Relaxed structures: SnSi3CGe3

One point defect at a time was put into SnSi3CGe3: C-on-Si antisite (site 1 of 3); Si vacancy (site 3 of 3); C-on-Ge antisite (site 2 of 3). The perfect cell has 32 atoms. Its lattice was held, and the atoms relaxed.

SnSi3CGe3 (P1), relaxed in PBE (GPAW):
32
Lattice="-6.3403 -5.8171 -0.0133 -5.2012 1.939 -6.6213 7.4794 -1.939 -6.5947" pbc="T T T"
Ge -3.422 -3.878 -12.125
Si -1.075 -3.878 -11.615
Ge -0.765 -1.939 -10.25
Sn -4.532 -3.878 -9.646
Sn 1.809 -1.939 -9.633
C -3.982 -5.817 -8.489
C 2.358 -3.878 -8.476
C -3.982 -1.939 -8.489
Si -8.427 -3.878 -8.259
Si -2.086 -5.817 -8.246
Si -2.086 -1.939 -8.246
Ge -7.486 -1.939 -7.162
Ge -1.146 -3.878 -7.149
Ge 5.194 -1.939 -7.136
Ge -1.146 0 -7.149
Si -5.049 -5.817 -6.894
Si 1.291 -3.878 -6.881
Si -5.049 -1.939 -6.894
Ge -4.561 -3.878 -5.517
Ge 1.779 -1.939 -5.503
Ge -4.561 0 -5.517
Si -2.214 -3.878 -5.007
Si 4.127 -1.939 -4.994
Si -2.214 0 -5.007
Ge -8.244 -3.878 -3.655
Ge -1.904 -5.817 -3.642
Ge -1.904 -1.939 -3.642
Sn -5.671 -3.878 -3.038
Sn 0.67 -1.939 -3.025
C -5.121 -5.817 -1.881
Si -3.225 -1.939 -1.638
Si -6.188 -5.817 -0.286

SnSi3CGe3 (P1), relaxed in LDA (CP2K):
32
Lattice="-6.198 -5.6801 -0.0119 -5.0834 1.8934 -6.4605 7.3127 -1.8934 -6.4367" pbc="T T T"
Ge -3.345 -3.787 -11.826
Si -1.048 -3.787 -11.33
Ge -0.736 -1.893 -10.003
Sn -4.435 -3.786 -9.423
Sn 1.763 -1.892 -9.411
C -3.894 -5.679 -8.292
C 2.304 -3.786 -8.281
C -3.894 -1.893 -8.292
Si -8.226 -3.787 -8.059
Si -2.028 -5.68 -8.047
Si -2.028 -1.894 -8.047
Ge -1.122 -3.787 -6.973
Ge -7.32 -1.893 -6.985
Ge 5.076 -1.893 -6.961
Ge -1.122 0 -6.973
Si -4.943 -5.681 -6.718
Si 1.255 -3.787 -6.706
Si -4.943 -1.894 -6.718
Ge -4.459 -3.787 -5.378
Ge 1.739 -1.894 -5.366
Ge -4.459 0 -5.378
Si -2.163 -3.787 -4.881
Si 4.035 -1.894 -4.869
Si -2.163 0 -4.881
Ge -1.85 -5.68 -3.554
Ge -8.048 -3.787 -3.566
Ge -1.85 -1.893 -3.554
Sn -5.549 -3.786 -2.974
Sn 0.649 -1.892 -2.962
C -5.009 -5.679 -1.844
Si -3.143 -1.894 -1.598
Si -6.057 -5.681 -0.27

A neutral C-on-Si antisite (site 1 of 3) in SnSi3CGe3 (P1), 32-atom cell, relaxed in PBE (GPAW) (doubtful: the result may have an error that comes from the set-up or the analysis):
32
Lattice="-6.3403 -5.8171 -0.0133 -5.2012 1.939 -6.6213 7.4794 -1.939 -6.5947" pbc="T T T"
Ge -3.489 -4.107 -12.293
Si -1.14 -3.911 -11.65
Ge -0.794 -1.964 -10.271
Sn -4.549 -3.93 -9.677
Sn 1.818 -1.92 -9.687
C -3.945 -5.852 -8.474
C 2.406 -3.826 -8.472
C -4.001 -1.955 -8.515
Si -2.106 -1.939 -8.261
Si -2.028 -5.844 -8.233
Si -8.528 -3.886 -8.163
Ge -1.148 -3.87 -7.154
Ge -7.493 -1.942 -7.166
Ge -1.136 -0.01 -7.154
Ge 5.457 -1.933 -7.101
Si -5.028 -5.831 -6.888
Si 1.3 -3.923 -6.899
Si -5.057 -1.884 -6.913
Ge -4.61 0.233 -5.69
Ge -4.564 -3.851 -5.49
Ge 1.833 -1.972 -5.485
Si -2.212 -3.89 -4.997
Si 4.21 -1.94 -5.009
Si -2.26 0.045 -5.046
Ge -8.22 -3.868 -3.66
Ge -1.934 -1.911 -3.681
Ge -1.983 -5.83 -3.59
Sn -5.656 -3.881 -2.96
Sn 0.651 -1.903 -2.983
C -5.286 -5.814 -1.585
Si -3.163 -1.904 -1.623
C -6.155 -5.815 -0.318

A neutral C-on-Si antisite (site 1 of 3) in SnSi3CGe3 (P1), 32-atom cell, relaxed in LDA (CP2K) (doubtful: the result may have an error that comes from the set-up or the analysis):
32
Lattice="-6.198 -5.6801 -0.0119 -5.0834 1.8934 -6.4605 7.3127 -1.8934 -6.4367" pbc="T T T"
Ge -3.413 -4.012 -11.991
Si -1.114 -3.82 -11.367
Ge -0.767 -1.917 -10.024
Sn -4.448 -3.837 -9.452
Sn 1.772 -1.877 -9.464
C -3.858 -5.716 -8.278
C 2.352 -3.735 -8.275
C -3.914 -1.909 -8.317
Si -2.049 -1.893 -8.063
Si -1.971 -5.708 -8.034
Si -8.326 -3.795 -7.969
Ge -1.125 -3.778 -6.979
Ge -7.325 -1.897 -6.989
Ge -1.111 -0.009 -6.978
Ge 5.34 -1.887 -6.923
Si -4.923 -5.694 -6.714
Si 1.263 -3.831 -6.724
Si -4.951 -1.839 -6.736
Ge -4.509 0.229 -5.547
Ge -4.46 -3.762 -5.35
Ge 1.79 -1.925 -5.347
Si -2.159 -3.799 -4.872
Si 4.116 -1.894 -4.886
Si -2.209 0.046 -4.922
Ge -8.023 -3.776 -3.569
Ge -1.881 -1.866 -3.592
Ge -1.923 -5.694 -3.503
Sn -5.533 -3.791 -2.898
Sn 0.63 -1.856 -2.921
C -5.167 -5.677 -1.562
Si -3.081 -1.857 -1.583
C -6.032 -5.678 -0.294

A neutral Si vacancy (site 3 of 3) in SnSi3CGe3 (P1), 32-atom cell, spin-polarized, relaxed in PBE (GPAW):
31
Lattice="-6.3403 -5.8171 -0.0133 -5.2012 1.939 -6.6213 7.4794 -1.939 -6.5947" pbc="T T T"
Ge -3.382 -3.903 -12.121
Si -1.079 -3.989 -11.443
Ge -0.786 -1.884 -10.319
Sn -4.521 -3.91 -9.658
Ge -0.854 -5.8 -9.648
Sn 1.788 -1.904 -9.621
C -4.32 -5.809 -8.561
C 2.41 -3.868 -8.487
C -3.98 -1.949 -8.488
Si -8.393 -3.885 -8.281
Si -2.085 -1.913 -8.259
Ge -1.066 -3.984 -7.384
Ge 5.282 -1.837 -7.368
Ge -7.486 -1.962 -7.057
Ge -1.222 0.03 -6.993
Si -5.124 -5.815 -6.896
Si 1.35 -3.885 -6.898
Si -5.034 -1.931 -6.884
Ge -4.566 -3.887 -5.533
Ge 1.802 -1.924 -5.525
Ge -4.564 0.01 -5.483
Si -2.192 -3.937 -5.187
Si 4.184 -1.878 -5.164
Si -2.26 0.117 -4.785
Ge -1.889 -5.805 -3.708
Ge -1.884 -2.011 -3.711
Sn -5.663 -3.875 -3.043
Sn 0.697 -1.952 -3.044
C -5.075 -5.828 -1.904
Si -3.189 -1.955 -1.667
Si -6.145 -5.828 -0.315

A neutral Si vacancy (site 3 of 3) in SnSi3CGe3 (P1), 32-atom cell, spin-polarized, relaxed in LDA (CP2K):
31
Lattice="-6.198 -5.6801 -0.0119 -5.0834 1.8934 -6.4605 7.3127 -1.8934 -6.4367" pbc="T T T"
Ge -3.308 -3.811 -11.82
Si -1.056 -3.894 -11.161
Ge -0.749 -1.839 -10.071
Ge -0.827 -5.667 -9.402
Sn -4.414 -3.825 -9.428
Sn 1.754 -1.85 -9.394
C -4.205 -5.672 -8.357
C 2.351 -3.776 -8.289
C -3.891 -1.903 -8.29
Si -8.195 -3.795 -8.083
Si -2.026 -1.866 -8.063
Ge -1.046 -3.895 -7.208
Ge 5.158 -1.787 -7.194
Ge -7.32 -1.917 -6.883
Ge -1.188 0.03 -6.821
Si -5.002 -5.677 -6.726
Si 1.309 -3.794 -6.724
Si -4.928 -1.886 -6.709
Ge -4.47 -3.796 -5.392
Ge 1.758 -1.878 -5.386
Ge -4.468 0.011 -5.344
Si -2.148 -3.851 -5.062
Si 4.087 -1.829 -5.04
Si -2.213 0.115 -4.67
Ge -1.829 -5.667 -3.614
Ge -1.832 -1.966 -3.626
Sn -5.541 -3.784 -2.978
Sn 0.676 -1.908 -2.982
C -4.966 -5.692 -1.865
Si -3.11 -1.909 -1.63
Si -6.019 -5.689 -0.3

A neutral C-on-Ge antisite (site 2 of 3) in SnSi3CGe3 (P1), 32-atom cell, relaxed in PBE (GPAW):
32
Lattice="-6.3403 -5.8171 -0.0133 -5.2012 1.939 -6.6213 7.4794 -1.939 -6.5947" pbc="T T T"
Ge -3.379 -3.925 -12.108
Si -1.063 -4.192 -11.368
C -0.804 -5.817 -10.253
Ge -0.776 -2.009 -10.237
Sn -4.523 -3.863 -9.661
Sn 1.813 -1.943 -9.659
C -3.846 -5.812 -8.591
Si -1.888 -5.819 -8.549
C 2.296 -3.916 -8.508
C -3.965 -1.93 -8.476
Si -8.467 -3.846 -8.262
Si -2.067 -1.895 -8.181
Ge -1.137 -3.917 -7.195
Ge 5.168 -1.937 -7.223
Si -4.96 -5.808 -6.986
Ge -7.521 -1.979 -7.011
Ge -1.148 0.08 -7.039
Si 1.305 -3.896 -6.865
Si -5.03 -1.918 -6.877
Ge -4.596 -3.887 -5.54
Ge 1.782 -1.924 -5.531
Ge -4.485 0.039 -5.499
Si -2.24 -3.857 -5.026
Si 4.128 -1.961 -5.033
Si -2.169 0.315 -4.772
Ge -1.91 -5.816 -3.638
Ge -1.918 -1.869 -3.628
Sn -5.909 -3.888 -3.117
Sn 0.665 -1.941 -3.032
C -5.184 -5.793 -1.911
Si -3.277 -2.013 -1.612
Si -6.226 -5.833 -0.297

A neutral C-on-Ge antisite (site 2 of 3) in SnSi3CGe3 (P1), 32-atom cell, relaxed in LDA (CP2K):
32
Lattice="-6.198 -5.6801 -0.0119 -5.0834 1.8934 -6.4605 7.3127 -1.8934 -6.4367" pbc="T T T"
Ge -3.302 -3.832 -11.809
Si -1.033 -4.084 -11.097
C -0.768 -5.681 -10.004
Ge -0.747 -1.958 -9.992
Sn -4.427 -3.77 -9.437
Sn 1.767 -1.897 -9.437
C -3.766 -5.674 -8.386
Si -1.84 -5.683 -8.337
C 2.241 -3.825 -8.312
C -3.877 -1.884 -8.28
Si -8.266 -3.755 -8.063
Si -2.01 -1.851 -7.985
Ge -1.112 -3.828 -7.018
Ge 5.05 -1.892 -7.047
Ge -1.124 0.075 -6.869
Si -4.86 -5.669 -6.803
Ge -7.35 -1.931 -6.841
Si 1.269 -3.804 -6.69
Si -4.922 -1.873 -6.702
Ge -4.496 -3.794 -5.394
Ge 1.739 -1.88 -5.391
Ge -4.384 0.037 -5.359
Si -2.189 -3.768 -4.903
Si 4.035 -1.913 -4.911
Si -2.114 0.298 -4.659
Ge -1.857 -5.679 -3.551
Ge -1.863 -1.829 -3.543
Sn -5.776 -3.795 -3.047
Sn 0.645 -1.894 -2.968
C -5.071 -5.654 -1.871
Si -3.194 -1.966 -1.576
Si -6.095 -5.696 -0.278
